Relaxed structures: ScGaN2

Shear strain was applied to ScGaN2 between [11-20] and [0001]. The strain is the decrease of the right angle between them, in hundredths of a radian. Only the atoms relaxed in the strained cells.

ScGaN2 (P3m1), +1.8% shear strain between [11-20] and [0001], relaxed in PBEsol (Quantum ESPRESSO):
8
Lattice="1.6666 0.015 2.8866 1.6666 0.015 -2.8866 0.0955 10.5953 0" pbc="T T T"
Sc 1.674 2.543 -0.962
N 1.707 4.641 -0.962
Ga 1.751 8.028 -0.962
N 1.76 9.996 -0.962
N 1.676 1.899 0.962
Sc 1.705 5.335 0.962
N 1.755 7.457 0.962
Ga 1.758 10.55 0.962

ScGaN2 (P3m1), +3.6% shear strain between [11-20] and [0001], relaxed in PBEsol (Quantum ESPRESSO):
8
Lattice="1.6666 0.0299 2.8866 1.6666 0.0299 -2.8866 0.1911 10.5953 0" pbc="T T T"
Sc 1.68 2.557 -0.962
N 1.748 4.655 -0.96
Ga 1.835 8.043 -0.963
N 1.854 10.011 -0.963
N 1.685 1.913 0.962
Sc 1.744 5.35 0.963
N 1.844 7.472 0.96
Ga 1.849 10.565 0.961

ScGaN2 (P3m1), +5.4% shear strain between [11-20] and [0001], relaxed in PBEsol (Quantum ESPRESSO):
8
Lattice="1.6666 0.0449 2.8866 1.6666 0.0449 -2.8866 0.2866 10.5953 0" pbc="T T T"
Sc 1.686 2.572 -0.961
N 1.788 4.669 -0.958
Ga 1.921 8.06 -0.964
N 1.948 10.026 -0.963
N 1.693 1.927 0.963
Sc 1.783 5.367 0.964
N 1.933 7.486 0.958
Ga 1.941 10.58 0.961

ScGaN2 (P3m1), +5.4% shear strain between [11-20] and [0001], relaxed in r2SCAN (VASP):
8
Lattice="1.6739 0.0453 2.8994 1.6739 0.0453 -2.8994 0.2879 10.6829 0" pbc="T T T"
Sc 1.69 2.586 -0.969
N 1.796 4.704 -0.966
Ga 1.933 8.141 -0.961
N 1.958 10.106 -0.966
N 1.697 1.922 0.963
Sc 1.79 5.422 0.965
N 1.944 7.561 0.968
Ga 1.952 10.663 0.966
